Relaxed structures: CaYZn2Ga2

Biaxial strain was applied to CaYZn2Ga2 in the (0001) plane. Positive strain is tensile. The atoms and the rest of the lattice relaxed, so that the only stress is the imposed one.

CaYZn2Ga2 (P-3m1), -1% biaxial strain in the (0001) plane, relaxed in r2SCAN (VASP):
{"group": "P-3m1", "cell": {"a": 4.353, "c": 7.52}, "sites": [["Ca", "1a", 0, 0, 0], ["Ga", "2d", "1/3", "2/3", 0.7279], ["Y", "1b", 0, 0, 0.5], ["Zn", "2d", "1/3", "2/3", 0.2704]]}

CaYZn2Ga2 (P-3m1), -1% biaxial strain in the (0001) plane, relaxed in PBEsol (GPAW):
{"group": "P-3m1", "cell": {"a": 4.355, "c": 7.317}, "sites": [["Ca", "1a", 0, 0, 0], ["Ga", "2d", "1/3", "2/3", 0.7243], ["Y", "1b", 0, 0, 0.5], ["Zn", "2d", "1/3", "2/3", 0.2739]]}

CaYZn2Ga2 (P-3m1), +1% biaxial strain in the (0001) plane, relaxed in r2SCAN (VASP):
{"group": "P-3m1", "cell": {"a": 4.441, "c": 7.399}, "sites": [["Ca", "1a", 0, 0, 0], ["Ga", "2d", "1/3", "2/3", 0.7239], ["Y", "1b", 0, 0, 0.5], ["Zn", "2d", "1/3", "2/3", 0.2759]]}

CaYZn2Ga2 (P-3m1), +1% biaxial strain in the (0001) plane, relaxed in PBEsol (GPAW):
{"group": "P-3m1", "cell": {"a": 4.443, "c": 7.19}, "sites": [["Ca", "1a", 0, 0, 0], ["Ga", "2d", "1/3", "2/3", 0.7206], ["Y", "1b", 0, 0, 0.5], ["Zn", "2d", "1/3", "2/3", 0.279]]}

CaYZn2Ga2 (P-3m1), +2% biaxial strain in the (0001) plane, relaxed in r2SCAN (VASP):
{"group": "P-3m1", "cell": {"a": 4.485, "c": 7.335}, "sites": [["Ca", "1a", 0, 0, 0], ["Ga", "2d", "1/3", "2/3", 0.7218], ["Y", "1b", 0, 0, 0.5], ["Zn", "2d", "1/3", "2/3", 0.2789]]}

CaYZn2Ga2 (P-3m1), +2% biaxial strain in the (0001) plane, relaxed in PBEsol (GPAW):
{"group": "P-3m1", "cell": {"a": 4.487, "c": 7.138}, "sites": [["Ca", "1a", 0, 0, 0], ["Ga", "2d", "1/3", "2/3", 0.7193], ["Y", "1b", 0, 0, 0.5], ["Zn", "2d", "1/3", "2/3", 0.2812]]}

CaYZn2Ga2 (P-3m1), +2% biaxial strain in the (0001) plane, other dimensions held, relaxed in r2SCAN (VASP):
{"group": "P-3m1", "cell": {"a": 4.485, "c": 7.464}, "sites": [["Ca", "1a", 0, 0, 0], ["Ga", "2d", "1/3", "2/3", 0.7207], ["Y", "1b", 0, 0, 0.5], ["Zn", "2d", "1/3", "2/3", 0.2799]]}

CaYZn2Ga2 (P-3m1), +2% biaxial strain in the (0001) plane, other dimensions held, relaxed in PBEsol (GPAW):
{"group": "P-3m1", "cell": {"a": 4.487, "c": 7.253}, "sites": [["Ca", "1a", 0, 0, 0], ["Ga", "2d", "1/3", "2/3", 0.7178], ["Y", "1b", 0, 0, 0.5], ["Zn", "2d", "1/3", "2/3", 0.2825]]}
